Relaxed structures: Ag2InAsTe4

In Ag2InAsTe4, one As atom in 4 was replaced by O, Se or Bi. All runs used one cell of 32 atoms, in which the atoms and the lattice relaxed.

Ag2InAsTe4 (I-4), relaxed in TM (VASP):
{"group": "I-4", "cell": {"a": 6.561, "c": 12.232}, "sites": [["Ag", "2a", 0, 0, 0], ["Ag", "2d", 0, 0.5, 0.75], ["As", "2c", 0, 0.5, 0.25], ["In", "2b", 0, 0, 0.5], ["Te", "8g", 0.2457, 0.7505, 0.8734]]}

Bi substituting for As in Ag2InAsTe4 (I-4), 1 in 4, relaxed in r2SCAN (VASP):
{"group": "I-4", "cell": {"a": 9.313, "c": 25.442}, "sites": [["Ag", "4e", 0, 0, 0.2518], ["Ag", "4f", 0, 0.5, 0.5056], ["Ag", "8g", 0.2449, 0.7452, 0.1231], ["As", "2a", 0, 0, 0], ["As", "2b", 0, 0, 0.5], ["As", "2c", 0, 0.5, 0.25], ["Bi", "2d", 0, 0.5, 0.75], ["In", "8g", 0.2443, 0.2546, 0.1229], ["Te", "8g", 0.0003, 0.2328, 0.8178], ["Te", "8g", 0.001, 0.7528, 0.5636], ["Te", "8g", 0.0016, 0.2496, 0.3123], ["Te", "8g", 0.002, 0.7433, 0.0583]]}

Bi substituting for As in Ag2InAsTe4 (I-4), 1 in 4, relaxed in PBEsol (VASP):
{"group": "I-4", "cell": {"a": 9.212, "c": 25.149}, "sites": [["Ag", "4e", 0, 0, 0.2517], ["Ag", "4f", 0, 0.5, 0.5053], ["Ag", "8g", 0.2449, 0.2547, 0.3769], ["As", "2a", 0, 0, 0], ["As", "2b", 0, 0, 0.5], ["As", "2c", 0, 0.5, 0.25], ["Bi", "2d", 0, 0.5, 0.75], ["In", "8g", 0.2446, 0.2544, 0.123], ["Te", "8g", 0.0032, 0.2306, 0.8177], ["Te", "8g", 0.0036, 0.7505, 0.5635], ["Te", "8g", 0.004, 0.2473, 0.3122], ["Te", "8g", 0.0044, 0.7415, 0.0583]]}

Bi substituting for As in Ag2InAsTe4 (I-4), 1 in 4, relaxed in TM (VASP):
{"group": "I-4", "cell": {"a": 9.305, "c": 24.684}, "sites": [["Ag", "4e", 0, 0, 0.2523], ["Ag", "4f", 0, 0.5, 0.5112], ["Ag", "8g", 0.2364, 0.7454, 0.1238], ["As", "2a", 0, 0, 0], ["As", "2b", 0, 0, 0.5], ["As", "2c", 0, 0.5, 0.25], ["Bi", "2d", 0, 0.5, 0.75], ["In", "8g", 0.2431, 0.2562, 0.1217], ["Te", "8g", 0.0008, 0.7688, 0.8184], ["Te", "8g", 0.0018, 0.7393, 0.0554], ["Te", "8g", 0.0019, 0.2497, 0.312], ["Te", "8g", 0.0056, 0.7562, 0.5656]]}
